Relaxed structures: Ni3Cu3InBi

Biaxial strain was applied to Ni3Cu3InBi in the (001) plane. Positive strain is tensile. Indices refer to the conventional cell of the ordered crystal (Pm). The atoms and the rest of the lattice relaxed, so that the only stress is the imposed one.

Ni3Cu3InBi (Pm), -0.5% biaxial strain in the (001) plane, relaxed in PBEsol (VASP):
{"group": "Pm", "cell": {"a": 4.872, "b": 4.2, "c": 5.318, "beta": 90.11}, "sites": [["Bi", "1a", 0.3597, 0, 0.9938], ["Cu", "1a", 0.8498, 0, 0.2532], ["Cu", "1a", 0.8597, 0, 0.7421], ["Cu", "1b", 0.131, 0.5, 0.2706], ["In", "1b", 0.6365, 0.5, 0.5038], ["Ni", "1a", 0.3017, 0, 0.493], ["Ni", "1b", 0.1505, 0.5, 0.7463], ["Ni", "1b", 0.7111, 0.5, 0.9972]]}

Ni3Cu3InBi (Pm), +0.5% biaxial strain in the (001) plane, relaxed in PBEsol (VASP):
{"group": "Pm", "cell": {"a": 4.921, "b": 4.242, "c": 5.26, "beta": 90.13}, "sites": [["Bi", "1a", 0.3621, 0, 0.9933], ["Cu", "1a", 0.8518, 0, 0.2522], ["Cu", "1a", 0.8617, 0, 0.7422], ["Cu", "1b", 0.1285, 0.5, 0.2708], ["In", "1b", 0.6343, 0.5, 0.5033], ["Ni", "1a", 0.3014, 0, 0.4925], ["Ni", "1b", 0.1489, 0.5, 0.7485], ["Ni", "1b", 0.7112, 0.5, 0.9971]]}

Ni3Cu3InBi (Pm), +1% biaxial strain in the (001) plane, relaxed in PBEsol (VASP):
{"group": "Pm", "cell": {"a": 4.946, "b": 4.263, "c": 5.235, "beta": 90.14}, "sites": [["Bi", "1a", 0.3634, 0, 0.9932], ["Cu", "1a", 0.8528, 0, 0.2516], ["Cu", "1a", 0.8626, 0, 0.7422], ["Cu", "1b", 0.1272, 0.5, 0.2711], ["In", "1b", 0.6331, 0.5, 0.503], ["Ni", "1a", 0.301, 0, 0.4923], ["Ni", "1b", 0.1483, 0.5, 0.7497], ["Ni", "1b", 0.7116, 0.5, 0.9969]]}

Ni3Cu3InBi (Pm), +1% biaxial strain in the (001) plane, other dimensions held, relaxed in PBEsol (VASP):
{"group": "Pm", "cell": {"a": 4.946, "b": 4.263, "c": 5.288, "beta": 90.12}, "sites": [["Bi", "1a", 0.3626, 0, 0.9934], ["Cu", "1a", 0.852, 0, 0.252], ["Cu", "1a", 0.8623, 0, 0.742], ["Cu", "1b", 0.1272, 0.5, 0.2722], ["In", "1b", 0.6333, 0.5, 0.5032], ["Ni", "1a", 0.2998, 0, 0.4925], ["Ni", "1b", 0.149, 0.5, 0.7482], ["Ni", "1b", 0.7136, 0.5, 0.9965]]}
